Relaxed structures: NbMoPt6

A uniaxial stress strained NbMoPt6 along [0001]. Positive strain is tensile. The atoms and the rest of the lattice relaxed, so that the only stress is the imposed one.

NbMoPt6 (P-6m2), relaxed in optB88-vdW (VASP):
{"group": "P-6m2", "cell": {"a": 5.593, "c": 4.675}, "sites": [["Mo", "1d", "1/3", "2/3", 0.5], ["Nb", "1e", "2/3", "1/3", 0], ["Pt", "3j", 0.1713, 0.3427, 0], ["Pt", "3k", 0.3382, 0.1691, 0.5]]}

NbMoPt6 (P-6m2), relaxed in rev-vdW-DF2 (CP2K):
{"group": "P-6m2", "cell": {"a": 5.566, "c": 4.642}, "sites": [["Mo", "1d", "1/3", "2/3", 0.5], ["Nb", "1e", "2/3", "1/3", 0], ["Pt", "3j", 0.171, 0.342, 0], ["Pt", "3k", 0.3374, 0.1687, 0.5]]}

NbMoPt6 (P-6m2), -2% uniaxial strain along [0001], relaxed in r2SCAN (VASP):
{"group": "P-6m2", "cell": {"a": 5.581, "c": 4.555}, "sites": [["Mo", "1d", "1/3", "2/3", 0.5], ["Nb", "1e", "2/3", "1/3", 0], ["Pt", "3j", 0.1718, 0.3435, 0], ["Pt", "3k", 0.3381, 0.1691, 0.5]]}

NbMoPt6 (P-6m2), -2% uniaxial strain along [0001], relaxed in PBEsol (GPAW):
{"group": "P-6m2", "cell": {"a": 5.552, "c": 4.514}, "sites": [["Mo", "1d", "1/3", "2/3", 0.5], ["Nb", "1e", "2/3", "1/3", 0], ["Pt", "3j", 0.1716, 0.3431, 0], ["Pt", "3k", 0.3378, 0.1689, 0.5]]}

NbMoPt6 (P-6m2), -2% uniaxial strain along [0001], relaxed in optB88-vdW (VASP):
{"group": "P-6m2", "cell": {"a": 5.627, "c": 4.581}, "sites": [["Mo", "1d", "1/3", "2/3", 0.5], ["Nb", "1e", "2/3", "1/3", 0], ["Pt", "3j", 0.1719, 0.3437, 0], ["Pt", "3k", 0.3387, 0.1693, 0.5]]}

NbMoPt6 (P-6m2), -2% uniaxial strain along [0001], relaxed in rev-vdW-DF2 (CP2K):
{"group": "P-6m2", "cell": {"a": 5.599, "c": 4.549}, "sites": [["Mo", "1d", "1/3", "2/3", 0.5], ["Nb", "1e", "2/3", "1/3", 0], ["Pt", "3j", 0.1715, 0.343, 0], ["Pt", "3k", 0.3377, 0.1688, 0.5]]}

NbMoPt6 (P-6m2), -1% uniaxial strain along [0001], relaxed in r2SCAN (VASP):
{"group": "P-6m2", "cell": {"a": 5.563, "c": 4.602}, "sites": [["Mo", "1d", "1/3", "2/3", 0.5], ["Nb", "1e", "2/3", "1/3", 0], ["Pt", "3j", 0.1715, 0.343, 0], ["Pt", "3k", 0.3379, 0.1689, 0.5]]}

NbMoPt6 (P-6m2), -1% uniaxial strain along [0001], relaxed in PBEsol (GPAW):
{"group": "P-6m2", "cell": {"a": 5.535, "c": 4.56}, "sites": [["Mo", "1d", "1/3", "2/3", 0.5], ["Nb", "1e", "2/3", "1/3", 0], ["Pt", "3j", 0.1713, 0.3426, 0], ["Pt", "3k", 0.3376, 0.1688, 0.5]]}

NbMoPt6 (P-6m2), -1% uniaxial strain along [0001], relaxed in optB88-vdW (VASP):
{"group": "P-6m2", "cell": {"a": 5.61, "c": 4.628}, "sites": [["Mo", "1d", "1/3", "2/3", 0.5], ["Nb", "1e", "2/3", "1/3", 0], ["Pt", "3j", 0.1716, 0.3432, 0], ["Pt", "3k", 0.3385, 0.1692, 0.5]]}

NbMoPt6 (P-6m2), -1% uniaxial strain along [0001], relaxed in rev-vdW-DF2 (CP2K):
{"group": "P-6m2", "cell": {"a": 5.582, "c": 4.595}, "sites": [["Mo", "1d", "1/3", "2/3", 0.5], ["Nb", "1e", "2/3", "1/3", 0], ["Pt", "3j", 0.1712, 0.3425, 0], ["Pt", "3k", 0.3375, 0.1688, 0.5]]}

NbMoPt6 (P-6m2), +1% uniaxial strain along [0001], relaxed in r2SCAN (VASP):
{"group": "P-6m2", "cell": {"a": 5.532, "c": 4.695}, "sites": [["Mo", "1d", "1/3", "2/3", 0.5], ["Nb", "1e", "2/3", "1/3", 0], ["Pt", "3j", 0.171, 0.342, 0], ["Pt", "3k", 0.3374, 0.1687, 0.5]]}

NbMoPt6 (P-6m2), +1% uniaxial strain along [0001], relaxed in PBEsol (GPAW):
{"group": "P-6m2", "cell": {"a": 5.504, "c": 4.652}, "sites": [["Mo", "1d", "1/3", "2/3", 0.5], ["Nb", "1e", "2/3", "1/3", 0], ["Pt", "3j", 0.1709, 0.3417, 0], ["Pt", "3k", 0.3372, 0.1686, 0.5]]}

NbMoPt6 (P-6m2), +1% uniaxial strain along [0001], relaxed in optB88-vdW (VASP):
{"group": "P-6m2", "cell": {"a": 5.578, "c": 4.722}, "sites": [["Mo", "1d", "1/3", "2/3", 0.5], ["Nb", "1e", "2/3", "1/3", 0], ["Pt", "3j", 0.1711, 0.3422, 0], ["Pt", "3k", 0.338, 0.169, 0.5]]}

NbMoPt6 (P-6m2), +1% uniaxial strain along [0001], relaxed in rev-vdW-DF2 (CP2K):
{"group": "P-6m2", "cell": {"a": 5.551, "c": 4.688}, "sites": [["Mo", "1d", "1/3", "2/3", 0.5], ["Nb", "1e", "2/3", "1/3", 0], ["Pt", "3j", 0.1708, 0.3416, 0], ["Pt", "3k", 0.3372, 0.1686, 0.5]]}

NbMoPt6 (P-6m2), +2% uniaxial strain along [0001], relaxed in r2SCAN (VASP):
{"group": "P-6m2", "cell": {"a": 5.517, "c": 4.741}, "sites": [["Mo", "1d", "1/3", "2/3", 0.5], ["Nb", "1e", "2/3", "1/3", 0], ["Pt", "3j", 0.1707, 0.3415, 0], ["Pt", "3k", 0.3371, 0.1686, 0.5]]}

NbMoPt6 (P-6m2), +2% uniaxial strain along [0001], relaxed in PBEsol (GPAW):
{"group": "P-6m2", "cell": {"a": 5.49, "c": 4.698}, "sites": [["Mo", "1d", "1/3", "2/3", 0.5], ["Nb", "1e", "2/3", "1/3", 0], ["Pt", "3j", 0.1706, 0.3413, 0], ["Pt", "3k", 0.337, 0.1685, 0.5]]}

NbMoPt6 (P-6m2), +2% uniaxial strain along [0001], relaxed in optB88-vdW (VASP):
{"group": "P-6m2", "cell": {"a": 5.563, "c": 4.768}, "sites": [["Mo", "1d", "1/3", "2/3", 0.5], ["Nb", "1e", "2/3", "1/3", 0], ["Pt", "3j", 0.1708, 0.3417, 0], ["Pt", "3k", 0.3377, 0.1689, 0.5]]}

NbMoPt6 (P-6m2), +2% uniaxial strain along [0001], relaxed in rev-vdW-DF2 (CP2K):
{"group": "P-6m2", "cell": {"a": 5.537, "c": 4.735}, "sites": [["Mo", "1d", "1/3", "2/3", 0.5], ["Nb", "1e", "2/3", "1/3", 0], ["Pt", "3j", 0.1705, 0.3411, 0], ["Pt", "3k", 0.3369, 0.1685, 0.5]]}

NbMoPt6 (P-6m2), +2% uniaxial strain along [0001], other dimensions held, relaxed in r2SCAN (VASP):
{"group": "P-6m2", "cell": {"a": 5.547, "c": 4.741}, "sites": [["Mo", "1d", "1/3", "2/3", 0.5], ["Nb", "1e", "2/3", "1/3", 0], ["Pt", "3j", 0.171, 0.342, 0], ["Pt", "3k", 0.3375, 0.1687, 0.5]]}

NbMoPt6 (P-6m2), +2% uniaxial strain along [0001], other dimensions held, relaxed in PBEsol (GPAW):
{"group": "P-6m2", "cell": {"a": 5.519, "c": 4.698}, "sites": [["Mo", "1d", "1/3", "2/3", 0.5], ["Nb", "1e", "2/3", "1/3", 0], ["Pt", "3j", 0.1709, 0.3418, 0], ["Pt", "3k", 0.3373, 0.1687, 0.5]]}

NbMoPt6 (P-6m2), +2% uniaxial strain along [0001], other dimensions held, relaxed in optB88-vdW (VASP):
{"group": "P-6m2", "cell": {"a": 5.593, "c": 4.768}, "sites": [["Mo", "1d", "1/3", "2/3", 0.5], ["Nb", "1e", "2/3", "1/3", 0], ["Pt", "3j", 0.1711, 0.3422, 0], ["Pt", "3k", 0.3381, 0.169, 0.5]]}

NbMoPt6 (P-6m2), +2% uniaxial strain along [0001], other dimensions held, relaxed in rev-vdW-DF2 (CP2K):
{"group": "P-6m2", "cell": {"a": 5.566, "c": 4.735}, "sites": [["Mo", "1d", "1/3", "2/3", 0.5], ["Nb", "1e", "2/3", "1/3", 0], ["Pt", "3j", 0.1708, 0.3416, 0], ["Pt", "3k", 0.3373, 0.1686, 0.5]]}
